Relaxed structures: TaNbAl6

In strained TaNbAl6, one Nb atom in 4 was replaced by Zr, Hf or W. All runs used one cell of 32 atoms, in which the atoms and the lattice normal to the strained plane relaxed.

Zr substituting for Nb in TaNbAl6 (Cmmm), under -0.75% of biaxial strain in the (010) plane ({001} on the underlying tetragonal axes), 1 in 4, relaxed in PBEsol:
{"group": "Fmmm", "cell": {"a": 10.74, "b": 10.74, "c": 17.237}, "sites": [["Al", "8f", 0.25, 0.25, 0.25], ["Al", "8g", 0.2475, 0, 0.5], ["Al", "8h", 0, 0.2475, 0.5], ["Al", "8i", 0, 0, 0.2492], ["Al", "32p", 0.1248, 0.1247, 0.3747], ["Al", "32p", 0.1259, 0.1258, 0.1258], ["Nb", "4b", 0, 0, 0.5], ["Nb", "8c", 0, 0.25, 0.25], ["Ta", "8d", 0.25, 0, 0.25], ["Ta", "8e", 0.25, 0.25, 0], ["Zr", "4a", 0, 0, 0]]}

Hf substituting for Nb in TaNbAl6 (Cmmm), under -0.75% of biaxial strain in the (010) plane ({001} on the underlying tetragonal axes), 1 in 4, relaxed in PBEsol:
{"group": "Fmmm", "cell": {"a": 10.74, "b": 10.74, "c": 17.206}, "sites": [["Al", "8f", 0.25, 0.25, 0.25], ["Al", "8g", 0.2478, 0, 0.5], ["Al", "8h", 0, 0.2477, 0.5], ["Al", "8i", 0, 0, 0.2494], ["Al", "32p", 0.1249, 0.1248, 0.3748], ["Al", "32p", 0.1256, 0.1255, 0.1255], ["Hf", "4a", 0, 0, 0], ["Nb", "4b", 0, 0, 0.5], ["Nb", "8c", 0, 0.25, 0.25], ["Ta", "8d", 0.25, 0, 0.25], ["Ta", "8e", 0.25, 0.25, 0]]}

W substituting for Nb in TaNbAl6 (Cmmm), under -0.75% of biaxial strain in the (010) plane ({001} on the underlying tetragonal axes), 1 in 4, relaxed in PBEsol:
{"group": "Fmmm", "cell": {"a": 10.74, "b": 10.74, "c": 17.028}, "sites": [["Al", "8f", 0.25, 0.25, 0.25], ["Al", "8g", 0.2488, 0, 0], ["Al", "8h", 0, 0.2488, 0], ["Al", "8i", 0, 0, 0.2511], ["Al", "32p", 0.1248, 0.1247, 0.1248], ["Al", "32p", 0.1253, 0.1251, 0.3755], ["Nb", "4b", 0, 0, 0.5], ["Nb", "8c", 0, 0.25, 0.25], ["Ta", "8d", 0.25, 0, 0.25], ["Ta", "8e", 0.25, 0.25, 0], ["W", "4a", 0, 0, 0]]}
